Relaxed structures: Ti3Pt

In Ti3Pt, every Ti atom was replaced by V or Ga. Each began in the structure of Ti3Pt, and the atoms and the lattice relaxed within its symmetry.

Ga3Pt (Pm-3n), unstable to distortion according to a learned potential, relaxed in r2SCAN:
{"group": "Pm-3n", "cell": {"a": 5.002}, "sites": [["Ga", "6d", 0, 0.25, 0.5], ["Pt", "2a", 0, 0, 0]]}

Ga3Pt (Pm-3n), held on the lattice of Ti3Pt, relaxed in r2SCAN:
{"group": "Pm-3n", "cell": {"a": 5.022}, "sites": [["Ga", "6d", 0, 0.25, 0.5], ["Pt", "2a", 0, 0, 0]]}
